ScGaAlBP4 (Pm)

ScGaAlBP4 was built from Ga2AlBN4 (Pm; itself made from GaN by substitution) by replacing N by P, then making a 1 + 1 superlattice of Ga and Sc (010) planes (on the ordered crystal's own axes).

We optimised the atoms and lattice with plane-wave PBE in ABINIT, keeping the symmetry. We then ran G0W0@PBEsol (VASP) on the result. For comparison we relaxed it with the machine-learned potential PET-OMAD-S.

Computing times, on virtual CPUs of a shared server
Method | k-points | One run
PBE (ABINIT) | 7×4×4 | 3.1 min on 2 CPUs
r2SCAN (VASP) | 7×4×4 | not given
HSE06 (PySCF) | 4×2×2 | not given
G0W0@PBEsol (VASP) | 3×2×2 | not given
PET-OMAD-S | n/a | under 1 s on 1 CPU
One run is the wall time to compute the 8-atom cell from scratch, at fixed geometry with those k-points, plus any analysis of its bands, orbitals and charges, which differs between methods.

The G0W0@PBEsol gap is rough, as its k-mesh is coarse. The formation energy's elemental references include orthorhombic P.

The crystal is monoclinic (Pm). Its primitive cell in extended XYZ format, in Å:
8
Lattice="0 0 -3.7043 -0.0226 -5.9124 0 -7.0064 -0.0485 0" pbc="T T T"
B -1.18 -2.993 -1.852
P -1.14 -4.983 -1.852
P -2.056 -2.381 0
P -4.598 -5.357 0
P -6.314 -2.407 -1.852
Al -2.228 -0.021 0
Sc -4.66 -2.684 0
Ga -5.928 -0.059 -1.852

Sc has 4 P at 2.50 to 2.67 Å; Al has 4 P at 2.36 to 2.42 Å; Ga has 4 P at 2.37 to 2.39 Å.

Property | Method and value
Band gap (eV) | PBE gives 0.76, G0W0@PBEsol gives 1.13
Formation energy (eV/atom) | PBE gives −0.420, PET-OMAD-S gives −0.407
Volume per atom (Å³) | PBE gives 19.18, PET-OMAD-S gives 18.40
Bulk modulus (GPa) | PET-OMAD-S gives 77
Harmonic-mean electron mass (m_e) | PBE gives 0.457

In PBE the gap is nearly direct; the valence edge is mainly P p and Sc d; the conduction edge is mainly P p, B s and Sc d.

At 0 K, PET-OMAD-S finds no imaginary vibration in a supercell of 32 atoms.